Tetragonal K3Ni2F7 from first principles

The starting structure is Materials Project mp-560449.

VASP relaxed the atoms and the lattice in PBE+U, with PBE PAW potentials (F, K_sv, Ni_pv), a 520 eV cutoff, Gaussian smearing of 0.05 eV, U = 6.2 eV on Ni d and 4×4×4 k-points along the computed cell's own vectors. r2SCAN was run once at that geometry, with no U, from the same starting spins. The spins are collinear and spin–orbit coupling is left out, so no moment has an orbital part. An atom's moment is the part within a sphere round it, so the atoms' moments needn't add up to the cell's. In a test, such moments on V to Ni lay typically 0.2 to 0.4 μB from measured ordered moments. In a test, a search of spin orders like the one below ended with antiparallel spins for three in four known antiferromagnets, and with parallel ones for seven in eight ferromagnets.

Computing times, on virtual CPUs of a shared Intel Xeon server
Method | k-points | Work | Runs | Total CPU time
PBE+U (VASP) | 4×4×4 | 1 cell of 24 atoms, relaxed | 8 | 5.7 h
r2SCAN (VASP) | 4×4×4 | 1 cell of 24 atoms, fixed geometry | 1 | 2.1 h
A total includes any relaxation, mostly from another method's geometry, and further runs for band edges, spin states, other properties or references, whose cells and meshes can differ.

The PBE+U formation energy is against the pure elements, each relaxed by the same method but with no U on Ni. It includes the fitted corrections of Wang et al. (2021) that the Materials Project uses: −0.462 eV for each F and −2.541 eV for each Ni. In a test on known compounds, such values lay typically 0.05 eV per atom from measured enthalpies, and over 0.18 in one case of ten. It doesn't show whether the crystal is stable against other compounds.

The crystal is tetragonal (I4/mmm). Its 24-atom cell in fractional coordinates:
a, b, c = 5.749, 5.749, 11.04 Å; α, β, γ = 74.91°, 90°, 90°
F 0 0 0
F 0.25 0.845 0.8101
F 0.75 0.845 0.8101
F 0.75 0.155 0.1899
F 0.25 0.155 0.1899
F 0.5 0.3093 0.3813
F 0.5 0.6907 0.6187
F 0.5 0.5 0
F 0.75 0.345 0.8101
F 0.25 0.345 0.8101
F 0.25 0.655 0.1899
F 0.75 0.655 0.1899
F 0 0.8093 0.3813
F 0 0.1907 0.6187
K 0.5 0.1852 0.6296
K 0.5 0.8148 0.3704
K 0.5 0 0
K 0 0.6852 0.6296
K 0 0.3148 0.3704
K 0 0.5 0
Ni 0.5 0.4041 0.1919
Ni 0.5 0.5959 0.8081
Ni 0 0.9041 0.1919
Ni 0 0.0959 0.8081

Spin moments in μB, in the same order of atoms:
PBE+U: 0.00 0.00 0.00 0.00 0.00 0.02 −0.02 0.00 0.00 0.00 0.00 0.00 −0.02 0.02 0.00 0.00 0.00 0.00 0.00 0.00 1.82 −1.82 −1.82 1.82
r2SCAN: 0.00 0.00 0.00 0.00 0.00 0.04 −0.04 0.00 0.00 0.00 0.00 0.00 −0.04 0.04 0.00 0.00 0.00 0.00 0.00 0.00 1.73 −1.73 −1.73 1.73

Property | Method and value
Net spin moment of the 24-atom cell | PBE+U gives 0.00 μB, r2SCAN gives 0.00 μB
Formation energy | PBE+U gives −2.730 eV/atom
Volume | PBE+U gives 14.68 Å³ per atom

In PBE+U the state given has antiparallel spins that cancel, and a gap at the computed k-points. Its spins started with sizes of 3 μB on Ni. The cell was doubled to hold this order. The crystal was first relaxed from a start with parallel spins, and two other patterns of signs were then tried at that geometry. The lower lay 38 meV per atom of Ni below the first state, so it was relaxed in its turn and is the one given. The first had parallel spins, with a net moment of 8.00 μB for this cell. An order that wasn't tried may lie lower. The relaxation kept the symmetry of the atoms and their starting spins. Any distortions of under 0.02 Å were then averaged out.